Relaxed structures: Nb4B2SnGe

In Nb4B2SnGe, every Nb atom was replaced by V, Zr or Mo. Each began in the structure of Nb4B2SnGe, and the atoms and the lattice relaxed within its symmetry.

Nb4B2SnGe (P-6m2), relaxed in LDA (GPAW):
{"group": "P-6m2", "cell": {"a": 3.249, "c": 13.096}, "sites": [["B", "2h", "1/3", "2/3", 0.2618], ["Ge", "1b", 0, 0, 0.5], ["Nb", "2g", 0, 0, 0.1694], ["Nb", "2i", "2/3", "1/3", 0.355], ["Sn", "1e", "2/3", "1/3", 0]]}

Nb4B2SnGe (P-6m2), relaxed in r2SCAN-L (VASP):
{"group": "P-6m2", "cell": {"a": 3.32, "c": 13.199}, "sites": [["B", "2h", "1/3", "2/3", 0.263], ["Ge", "1b", 0, 0, 0.5], ["Nb", "2g", 0, 0, 0.1706], ["Nb", "2i", "2/3", "1/3", 0.3563], ["Sn", "1e", "2/3", "1/3", 0]]}

Nb4B2SnGe (P-6m2), relaxed in SCAN (GPAW):
{"group": "P-6m2", "cell": {"a": 3.294, "c": 13.152}, "sites": [["B", "2h", "1/3", "2/3", 0.2626], ["Ge", "1b", 0, 0, 0.5], ["Nb", "2g", 0, 0, 0.1695], ["Nb", "2i", "2/3", "1/3", 0.3569], ["Sn", "1e", "2/3", "1/3", 0]]}

Nb4B2SnGe (P-6m2), relaxed in HSEsol (our DFT code):
{"group": "P-6m2", "cell": {"a": 3.271, "c": 13.099}, "sites": [["B", "2h", "1/3", "2/3", 0.2623], ["Ge", "1b", 0, 0, 0.5], ["Nb", "2g", 0, 0, 0.1701], ["Nb", "2i", "2/3", "1/3", 0.3555], ["Sn", "1e", "2/3", "1/3", 0]]}

Nb4B2SnGe (P-6m2), relaxed in HSE06 (our DFT code):
{"group": "P-6m2", "cell": {"a": 3.29, "c": 13.192}, "sites": [["B", "2h", "1/3", "2/3", 0.2623], ["Ge", "1b", 0, 0, 0.5], ["Nb", "2g", 0, 0, 0.1706], ["Nb", "2i", "2/3", "1/3", 0.3551], ["Sn", "1e", "2/3", "1/3", 0]]}

V4B2SnGe (P-6m2), relaxed in PBEsol (our DFT code):
{"group": "P-6m2", "cell": {"a": 3.067, "c": 12.58}, "sites": [["B", "2h", "1/3", "2/3", 0.2611], ["Ge", "1b", 0, 0, 0.5], ["Sn", "1e", "2/3", "1/3", 0], ["V", "2g", 0, 0, 0.1732], ["V", "2i", "2/3", "1/3", 0.3501]]}

V4B2SnGe (P-6m2), relaxed in r2SCAN-L (VASP):
{"group": "P-6m2", "cell": {"a": 3.112, "c": 12.565}, "sites": [["B", "2h", "1/3", "2/3", 0.262], ["Ge", "1b", 0, 0, 0.5], ["Sn", "1e", "2/3", "1/3", 0], ["V", "2g", 0, 0, 0.1745], ["V", "2i", "2/3", "1/3", 0.3509]]}

V4B2SnGe (P-6m2), relaxed in SCAN (GPAW):
{"group": "P-6m2", "cell": {"a": 3.092, "c": 12.518}, "sites": [["B", "2h", "1/3", "2/3", 0.2619], ["Ge", "1b", 0, 0, 0.5], ["Sn", "1e", "2/3", "1/3", 0], ["V", "2g", 0, 0, 0.1734], ["V", "2i", "2/3", "1/3", 0.3519]]}

V4B2SnGe (P-6m2), relaxed in HSEsol (our DFT code):
{"group": "P-6m2", "cell": {"a": 3.071, "c": 12.274}, "sites": [["B", "2h", "1/3", "2/3", 0.2617], ["Ge", "1b", 0, 0, 0.5], ["Sn", "1e", "2/3", "1/3", 0], ["V", "2g", 0, 0, 0.1744], ["V", "2i", "2/3", "1/3", 0.3505]]}

V4B2SnGe (P-6m2), relaxed in HSE06 (our DFT code):
{"group": "P-6m2", "cell": {"a": 3.098, "c": 12.345}, "sites": [["B", "2h", "1/3", "2/3", 0.2617], ["Ge", "1b", 0, 0, 0.5], ["Sn", "1e", "2/3", "1/3", 0], ["V", "2g", 0, 0, 0.1751], ["V", "2i", "2/3", "1/3", 0.3497]]}

Zr4B2SnGe (P-6m2), relaxed in PBEsol (our DFT code):
{"group": "P-6m2", "cell": {"a": 3.424, "c": 14.235}, "sites": [["B", "2h", "1/3", "2/3", 0.2592], ["Ge", "1b", 0, 0, 0.5], ["Sn", "1e", "2/3", "1/3", 0], ["Zr", "2g", 0, 0, 0.1689], ["Zr", "2i", "2/3", "1/3", 0.3523]]}

Zr4B2SnGe (P-6m2), relaxed in r2SCAN-L (VASP):
{"group": "P-6m2", "cell": {"a": 3.468, "c": 14.288}, "sites": [["B", "2h", "1/3", "2/3", 0.2597], ["Ge", "1b", 0, 0, 0.5], ["Sn", "1e", "2/3", "1/3", 0], ["Zr", "2g", 0, 0, 0.1696], ["Zr", "2i", "2/3", "1/3", 0.3528]]}

Zr4B2SnGe (P-6m2), relaxed in SCAN (GPAW):
{"group": "P-6m2", "cell": {"a": 3.453, "c": 14.225}, "sites": [["B", "2h", "1/3", "2/3", 0.2593], ["Ge", "1b", 0, 0, 0.5], ["Sn", "1e", "2/3", "1/3", 0], ["Zr", "2g", 0, 0, 0.1686], ["Zr", "2i", "2/3", "1/3", 0.3529]]}

Zr4B2SnGe (P-6m2), relaxed in HSEsol (our DFT code):
{"group": "P-6m2", "cell": {"a": 3.423, "c": 14.223}, "sites": [["B", "2h", "1/3", "2/3", 0.2588], ["Ge", "1b", 0, 0, 0.5], ["Sn", "1e", "2/3", "1/3", 0], ["Zr", "2g", 0, 0, 0.1687], ["Zr", "2i", "2/3", "1/3", 0.3513]]}

Zr4B2SnGe (P-6m2), relaxed in HSE06 (our DFT code):
{"group": "P-6m2", "cell": {"a": 3.446, "c": 14.333}, "sites": [["B", "2h", "1/3", "2/3", 0.2588], ["Ge", "1b", 0, 0, 0.5], ["Sn", "1e", "2/3", "1/3", 0], ["Zr", "2g", 0, 0, 0.1693], ["Zr", "2i", "2/3", "1/3", 0.3508]]}

Mo4B2SnGe (P-6m2), relaxed in PBEsol (our DFT code):
{"group": "P-6m2", "cell": {"a": 3.186, "c": 12.755}, "sites": [["B", "2h", "1/3", "2/3", 0.263], ["Ge", "1b", 0, 0, 0.5], ["Mo", "2g", 0, 0, 0.1742], ["Mo", "2i", "2/3", "1/3", 0.3561], ["Sn", "1e", "2/3", "1/3", 0]]}

Mo4B2SnGe (P-6m2), relaxed in LDA (GPAW):
{"group": "P-6m2", "cell": {"a": 3.166, "c": 12.636}, "sites": [["B", "2h", "1/3", "2/3", 0.2628], ["Ge", "1b", 0, 0, 0.5], ["Mo", "2g", 0, 0, 0.1738], ["Mo", "2i", "2/3", "1/3", 0.3561], ["Sn", "1e", "2/3", "1/3", 0]]}

Mo4B2SnGe (P-6m2), relaxed in r2SCAN-L (VASP):
{"group": "P-6m2", "cell": {"a": 3.229, "c": 12.793}, "sites": [["B", "2h", "1/3", "2/3", 0.2632], ["Ge", "1b", 0, 0, 0.5], ["Mo", "2g", 0, 0, 0.1749], ["Mo", "2i", "2/3", "1/3", 0.3566], ["Sn", "1e", "2/3", "1/3", 0]]}

Mo4B2SnGe (P-6m2), relaxed in SCAN (GPAW):
{"group": "P-6m2", "cell": {"a": 3.209, "c": 12.649}, "sites": [["B", "2h", "1/3", "2/3", 0.2634], ["Ge", "1b", 0, 0, 0.5], ["Mo", "2g", 0, 0, 0.1742], ["Mo", "2i", "2/3", "1/3", 0.3575], ["Sn", "1e", "2/3", "1/3", 0]]}

Mo4B2SnGe (P-6m2), relaxed in HSEsol (our DFT code):
{"group": "P-6m2", "cell": {"a": 3.176, "c": 12.617}, "sites": [["B", "2h", "1/3", "2/3", 0.2635], ["Ge", "1b", 0, 0, 0.5], ["Mo", "2g", 0, 0, 0.1747], ["Mo", "2i", "2/3", "1/3", 0.3574], ["Sn", "1e", "2/3", "1/3", 0]]}

Mo4B2SnGe (P-6m2), relaxed in HSE06 (our DFT code):
{"group": "P-6m2", "cell": {"a": 3.195, "c": 12.7}, "sites": [["B", "2h", "1/3", "2/3", 0.2636], ["Ge", "1b", 0, 0, 0.5], ["Mo", "2g", 0, 0, 0.1753], ["Mo", "2i", "2/3", "1/3", 0.3574], ["Sn", "1e", "2/3", "1/3", 0]]}

Zr4B2SnGe (P-6m2), held on the lattice of Nb4B2SnGe, relaxed in r2SCAN (our DFT code):
{"group": "P-6m2", "cell": {"a": 3.313, "c": 13.19}, "sites": [["B", "2h", "1/3", "2/3", 0.2591], ["Ge", "1b", 0, 0, 0.5], ["Sn", "1e", "2/3", "1/3", 0], ["Zr", "2g", 0, 0, 0.1644], ["Zr", "2i", "2/3", "1/3", 0.3567]]}

Zr4B2SnGe (P-6m2), held on the lattice of Nb4B2SnGe, relaxed in PBEsol (our DFT code):
{"group": "P-6m2", "cell": {"a": 3.275, "c": 13.209}, "sites": [["B", "2h", "1/3", "2/3", 0.2589], ["Ge", "1b", 0, 0, 0.5], ["Sn", "1e", "2/3", "1/3", 0], ["Zr", "2g", 0, 0, 0.1641], ["Zr", "2i", "2/3", "1/3", 0.3563]]}

Zr4B2SnGe (P-6m2), held on the lattice of Nb4B2SnGe, relaxed in r2SCAN-L (VASP):
{"group": "P-6m2", "cell": {"a": 3.32, "c": 13.199}, "sites": [["B", "2h", "1/3", "2/3", 0.2592], ["Ge", "1b", 0, 0, 0.5], ["Sn", "1e", "2/3", "1/3", 0], ["Zr", "2g", 0, 0, 0.1646], ["Zr", "2i", "2/3", "1/3", 0.3566]]}

Zr4B2SnGe (P-6m2), held on the lattice of Nb4B2SnGe, relaxed in SCAN (GPAW):
{"group": "P-6m2", "cell": {"a": 3.294, "c": 13.153}, "sites": [["B", "2h", "1/3", "2/3", 0.2589], ["Ge", "1b", 0, 0, 0.5], ["Sn", "1e", "2/3", "1/3", 0], ["Zr", "2g", 0, 0, 0.1638], ["Zr", "2i", "2/3", "1/3", 0.3568]]}

Zr4B2SnGe (P-6m2), held on the lattice of Nb4B2SnGe, relaxed in HSEsol (our DFT code):
{"group": "P-6m2", "cell": {"a": 3.271, "c": 13.099}, "sites": [["B", "2h", "1/3", "2/3", 0.2584], ["Ge", "1b", 0, 0, 0.5], ["Sn", "1e", "2/3", "1/3", 0], ["Zr", "2g", 0, 0, 0.1639], ["Zr", "2i", "2/3", "1/3", 0.3555]]}

Zr4B2SnGe (P-6m2), held on the lattice of Nb4B2SnGe, relaxed in HSE06 (our DFT code):
{"group": "P-6m2", "cell": {"a": 3.29, "c": 13.189}, "sites": [["B", "2h", "1/3", "2/3", 0.2584], ["Ge", "1b", 0, 0, 0.5], ["Sn", "1e", "2/3", "1/3", 0], ["Zr", "2g", 0, 0, 0.1642], ["Zr", "2i", "2/3", "1/3", 0.3551]]}
